Computed properties of FeCu3 (I4/mmm)

FeCu3 was modelled from FeIr3 (I4/mmm) by replacing Ir by Cu.

Our DFT code relaxed the cell in r2SCAN, with our DFT code's soft PAW datasets, plane waves to 500 eV, Gaussian smearing of 0.1 eV. That geometry also served for LDA+SOC (VASP). A copy was also relaxed with the hybrid HSE06 (our DFT code) and PBEsol (our DFT code).

Computing times, on virtual CPUs of a shared AMD EPYC server
Method | k-points | One run
r2SCAN (our DFT code) | 14×14×14 | 2 min on 1 CPU
PBEsol (our DFT code) | 14×14×14 | 89 s on 1 CPU
LDA+SOC (VASP) | 14×14×14 | not given
r2SCAN+rVV10 (our DFT code) | 14×14×14 | 62 s on 1 CPU
HSE06 (our DFT code) | 11×11×11 | 38 s on 12 CPUs
HSE03 (our DFT code) | 11×11×11 | 36 s on 12 CPUs
PBEsol+DMFT (w2dynamics) | 18×18×18 | not given
One run is the wall time to compute the 4-atom cell from scratch, at fixed geometry with those k-points, plus any analysis of its bands, orbitals and charges, which differs between methods. DMFT's k-points and times are for primitive cells, which can have fewer atoms, and one run covers its bands and all the iterations of its loop.

r2SCAN tends to overstate a metal's moments. HSE06 tends to make a metal's bands too wide and its moments too large, so a GGA is often nearer to measurement. The density of states is a broadened average over interpolated bands, and can be 20% or more from the value at the Fermi level itself. Bulk FeCu3 was computed with parallel spins. At its relaxed geometry under PBEsol, the lower of two antiparallel starts ends about 100 meV per magnetic atom higher, and no other order was tried.

{"space_group": "I4/mmm (No. 139)", "abc_angstrom": [3.626, 3.626, 7.137], "angles": [90, 90, 90], "sites": [["Fe", "2a", 0, 0, 0], ["Cu", "2b", 0, 0, 0.5], ["Cu", "4d", 0, 0.5, 0.25]]}

Formation energy (eV/atom): r2SCAN gives 0.144, HSE06 gives 0.068, PBEsol gives 0.164
Spin moment per atom (μB): r2SCAN gives 0.79, HSE06 gives 0.86, PBEsol gives 0.69, LDA+SOC gives 0.68
Volume per atom (Å³): r2SCAN gives 11.73, HSE06 gives 12.49, PBEsol gives 11.40
Bulk modulus (GPa): r2SCAN gives 157, PBEsol gives 171
Density of states at E_F (states/eV per atom): r2SCAN gives 0.51, HSE06 gives 0.19, PBEsol gives 0.68, LDA+SOC gives 0.92
Shear modulus (GPa): r2SCAN gives 51, PBEsol gives 65
Debye temperature from elasticity (K): r2SCAN gives 358, PBEsol gives 398
Highest phonon at Γ (cm⁻¹): HSE06 gives 236, PBEsol gives 276

It has no band gap in r2SCAN. It has none in HSE06 or HSE03 either. Dynamical mean-field theory (PBEsol+DMFT in w2dynamics; U = 6.6 eV and J = 0.82 eV on Fe d) describes the paramagnet at 600 K. Such results depend on U and J. The paramagnet is a metal whose carriers scatter strongly off the large moments of Fe, so no mass enhancement is given. It has unscreened d moments of up to 2.4 μB.

At 0 K, PBEsol finds no imaginary vibration at the zone centre. In r2SCAN it is unstable against its elements.